Relaxed structures: Na2Cu4S3

The amount of As in Na2Cu4S3 was varied, by putting it in place of one S atom (site 1 of 3) in cells of 36 and 18 atoms. In each cell the atoms and the lattice relaxed.

Na2Cu4S3 (C2/m), relaxed in PBEsol:
{"group": "C2/m", "cell": {"a": 15.973, "b": 3.758, "c": 10.111, "beta": 108.01}, "sites": [["Cu", "4i", 0.017, 0.5, 0.8828], ["Cu", "4i", 0.0244, 0.5, 0.6329], ["Cu", "4i", 0.085, 0, 0.0856], ["Cu", "4i", 0.0882, 0, 0.5069], ["Na", "4i", 0.1683, 0, 0.8416], ["Na", "4i", 0.1873, 0.5, 0.3426], ["S", "4i", 0.0267, 0, 0.2701], ["S", "4i", 0.1499, 0.5, 0.0464], ["S", "4i", 0.1628, 0.5, 0.6122]]}

As substituting for S (site 1 of 3) in Na2Cu4S3 (C2/m), 8.33% As, relaxed in PBEsol:
36
Lattice="0.0021 -7.517 -0.0014 7.983 -1.8815 0.0211 -3.1442 -3.7558 9.7309" pbc="T T T"
S 2.272 -1.882 0.38
As 2.179 -5.629 0.535
Cu 1.068 -7.645 0.897
Cu 1.052 -3.623 0.913
Cu 7.582 -7.522 1.052
Cu 7.246 -3.749 1.211
Na 4.831 -5.656 1.595
Na 4.794 -1.873 1.565
S -0.458 -7.555 2.667
S -0.467 -3.713 2.673
Na 1.915 -9.397 3.349
Na 1.913 -5.631 3.419
Cu 6.478 -7.521 3.519
Cu 6.382 -3.755 3.619
S 4.19 -7.527 3.765
S 4.124 -3.749 3.843
Cu 5.021 -9.381 4.82
Cu 5.009 -5.653 4.803
Cu -0.191 -7.503 4.936
Cu -0.197 -3.768 4.941
S 0.685 -9.394 5.932
S 0.663 -5.636 5.972
Cu -1.59 -9.395 6.123
Cu -1.622 -5.633 6.134
Na 2.937 -7.525 6.38
Na 2.92 -3.753 6.452
S 5.249 -9.389 7.092
S 5.237 -5.649 7.079
Na 0.052 -11.254 8.165
Na 0.046 -7.531 8.153
Cu -2.443 -9.405 8.467
Cu -2.555 -5.635 8.583
Cu 3.784 -9.444 8.926
Cu 3.78 -5.599 8.927
S 2.661 -7.523 9.243
S 2.591 -11.28 9.379

As substituting for S (site 1 of 3) in Na2Cu4S3 (C2/m), 8.33% As, relaxed in r2SCAN:
36
Lattice="0.0028 -7.5891 -0.0026 7.9782 -1.9003 0.0117 -3.1533 -3.79 9.846" pbc="T T T"
S 2.251 -1.906 0.374
As 2.159 -5.68 0.51
Cu 1.09 -7.718 0.948
Cu 7.615 -7.599 0.964
Cu 1.064 -3.66 0.975
Cu 7.25 -3.78 1.244
Na 4.817 -5.715 1.6
Na 4.779 -1.888 1.572
S -0.45 -7.624 2.727
S -0.466 -3.747 2.738
Na 1.914 -9.481 3.409
Na 1.904 -5.69 3.441
Cu 6.46 -7.593 3.553
Cu 6.363 -3.788 3.659
S 4.161 -7.598 3.793
S 4.094 -3.784 3.861
Cu 4.982 -5.705 4.84
Cu 4.996 -9.471 4.857
Cu -0.178 -7.578 5.009
Cu -0.178 -3.8 5.014
S 0.711 -9.482 6.028
S 0.676 -5.69 6.055
Cu -1.576 -9.485 6.175
Cu -1.619 -5.687 6.21
Na 2.923 -7.592 6.449
Na 2.903 -3.791 6.512
S 5.219 -9.477 7.141
S 5.211 -5.702 7.128
Na 0.039 -11.371 8.265
Na 0.053 -7.594 8.26
Cu -2.427 -9.49 8.518
Cu -2.605 -5.693 8.702
Cu 3.756 -9.553 9.001
Cu 3.761 -5.634 9.003
S 2.684 -7.593 9.359
S 2.56 -11.39 9.497

As substituting for S (site 1 of 3) in Na2Cu4S3 (C2/m), 16.7% As, relaxed in PBEsol:
18
Lattice="0 -3.7484 0 -8.026 1.8742 -0.045 3.1315 0 -9.8008" pbc="T T T"
As -2.627 0 -9.388
Cu -3.832 -1.874 -8.786
Cu 2.613 -1.874 -8.744
Na -0.019 0 -8.229
S -5.406 -1.874 -7.134
Na -2.959 0 -6.42
Cu 1.549 -1.874 -6.239
S -0.711 -1.874 -5.975
Cu 0.137 0 -4.968
Cu -5.086 -1.874 -4.878
S -4.215 0 -3.869
Cu -6.501 0 -3.687
Na -1.934 -1.874 -3.354
S 0.386 0 -2.703
Na -4.819 -1.874 -1.673
Cu -7.361 0 -1.29
Cu -1.04 0 -0.825
S -2.225 -1.874 -0.452

As substituting for S (site 1 of 3) in Na2Cu4S3 (C2/m), 16.7% As, relaxed in r2SCAN (doubtful: this method may have relaxed the cell to another structure than the given one):
18
Lattice="0 -3.7808 0 -7.9098 1.8904 0.0208 3.169 0 -10.2215" pbc="T T T"
As -2.654 0 -9.753
Cu 2.827 -1.89 -9.545
Cu -3.671 -1.89 -8.803
Na 0.063 0 -8.56
S -5.237 -1.89 -7.208
Cu 1.597 -1.89 -6.455
Na -2.891 0 -6.539
S -0.674 -1.89 -6.195
Cu 0.165 0 -5.166
Cu -4.916 -1.89 -4.948
Cu -6.367 0 -3.852
S -4.075 0 -3.884
Na -1.899 -1.89 -3.478
S 0.339 0 -2.859
Na -4.742 -1.89 -1.683
Cu -7.16 0 -1.488
Cu -1.108 0 -0.969
S -2.262 -1.89 -0.42
